Relaxed structures: Ti2Zn

The outermost plane of Ti on both faces of a (001) film of Ti2Zn was replaced by Zr or Hf. The film has 6 atoms in its cell. They relaxed, at the in-plane lattice that an earlier step gave it.

A (001) film of Ti2Zn, about 11 Å thick, relaxed in PBEsol (GPAW):
6
Lattice="2.9635 0 0 0 2.9635 0 0 0 21.8582" pbc="T T F"
Ti 0 0 6.576
Zn 1.482 1.482 8.238
Ti 0 0 10.029
Ti 1.482 1.482 11.829
Zn 0 0 13.62
Ti 1.482 1.482 15.282

A (001) film of Ti2Zn, about 11 Å thick, relaxed in LDA (SIESTA):
6
Lattice="2.9635 0 0 0 2.9635 0 0 0 21.8582" pbc="T T F"
Ti 0 0 6.737
Zn 1.482 1.482 8.357
Ti 0 0 10.062
Ti 1.482 1.482 11.796
Zn 0 0 13.501
Ti 1.482 1.482 15.121

A (001) film of Ti2Zn, about 11 Å thick, with Zr for the outermost Ti, relaxed in PBEsol (GPAW):
6
Lattice="2.9635 0 0 0 2.9635 0 0 0 21.706" pbc="T T F"
Zr 0 0 6.282
Zn 1.482 1.482 8.176
Ti 0 0 9.953
Ti 1.482 1.482 11.754
Zn 0 0 13.53
Zr 1.482 1.482 15.424

A (001) film of Ti2Zn, about 11 Å thick, with Zr for the outermost Ti, relaxed in LDA (SIESTA):
6
Lattice="2.9635 0 0 0 2.9635 0 0 0 21.706" pbc="T T F"
Zr 0 0 6.433
Zn 1.482 1.482 8.308
Ti 0 0 9.987
Ti 1.482 1.482 11.719
Zn 0 0 13.398
Zr 1.482 1.482 15.273

A (001) film of Ti2Zn, about 11 Å thick, with Hf for the outermost Ti, spin-polarized, relaxed in PBEsol (GPAW):
6
Lattice="2.9635 0 0 0 2.9635 0 0 0 21.706" pbc="T T F"
Hf 0 0 6.297
Zn 1.482 1.482 8.172
Ti 0 0 9.955
Ti 1.482 1.482 11.751
Zn 0 0 13.534
Hf 1.482 1.482 15.409

A (001) film of Ti2Zn, about 11 Å thick, with Hf for the outermost Ti, spin-polarized, relaxed in LDA (SIESTA):
6
Lattice="2.9635 0 0 0 2.9635 0 0 0 21.706" pbc="T T F"
Hf 0 0 6.473
Zn 1.482 1.482 8.306
Ti 0 0 9.991
Ti 1.482 1.482 11.715
Zn 0 0 13.4
Hf 1.482 1.482 15.233
